Cubic La4Ni3PtBi4 from first principles

This crystal was modelled from LaNiBi (F-43m) by replacing 25% of the Ni by Pt in an ordered pattern.

The geometry is from r2SCAN (our DFT code, 500 eV cutoff) under symmetry constraints. Values from PBEsol (our DFT code) and the hybrid HISS+SOC (our DFT code) follow a separate relaxation.

Computing times, on virtual CPUs of a shared AMD EPYC server
Method | k-points | One run
r2SCAN (our DFT code) | 4×4×4 | 52 s on 1 CPU
PBEsol (our DFT code) | 4×4×4 | 30 s on 1 CPU
revTPSS (VASP) | 4×4×4 | not given
mTASK (VASP) | 4×4×4 | not given
HSE06 (VASP) | 2×2×2 | not given
HISS+SOC (our DFT code) | 3×3×3 | 3.3 min on 8 CPUs
One run is the wall time to compute the 12-atom cell from scratch, at fixed geometry with those k-points, plus any analysis of its bands, orbitals and charges, which differs between methods. Semilocal runs correct the energies, forces and stresses of HISS+SOC (our DFT code) for a coarse k-mesh, and a single run's time leaves them out.

The properties listed below are for a state with no moment on Ni. HISS is a doubly range-separated hybrid on PBE, with exact exchange only at middle range.

The crystal is cubic (P-43m). Its primitive cell in extended XYZ format, in Å:
12
Lattice="0 -4.7876 4.7876 0 -4.7876 -4.7876 6.7706 0 0" pbc="T T T"
Pt 5.078 -4.788 -2.394
Ni 1.693 -2.394 0
Ni 1.693 -7.181 0
Ni 5.078 -4.788 2.394
La 0.018 -4.788 4.762
La 3.367 -7.156 2.394
La 3.367 -2.419 2.394
La 0.018 -4.788 0.025
Bi 3.36 -4.788 0.035
Bi 0.025 -2.429 2.394
Bi 0.025 -7.146 2.394
Bi 3.36 -4.788 4.752

Property | Method and value
Band gap (eV) | r2SCAN gives 0.30, PBEsol gives 0.22, HISS+SOC gives 0.08
Formation energy (eV/atom) | r2SCAN gives −0.854, PBEsol gives −0.775
Volume per atom (Å³) | r2SCAN gives 25.86, PBEsol gives 24.99, HISS+SOC gives 25.53
Bulk modulus (GPa) | PBEsol gives 82

In r2SCAN the gap is direct in this ordered cell; the valence edge is mainly La d and Bi p; the conduction edge is mainly Ni d and La d.

At 0 K, r2SCAN finds no imaginary vibration at the zone centre. Its r2SCAN energy of mixing from LaNiBi and LaPtBi in the F-43m structure is +8 meV/atom.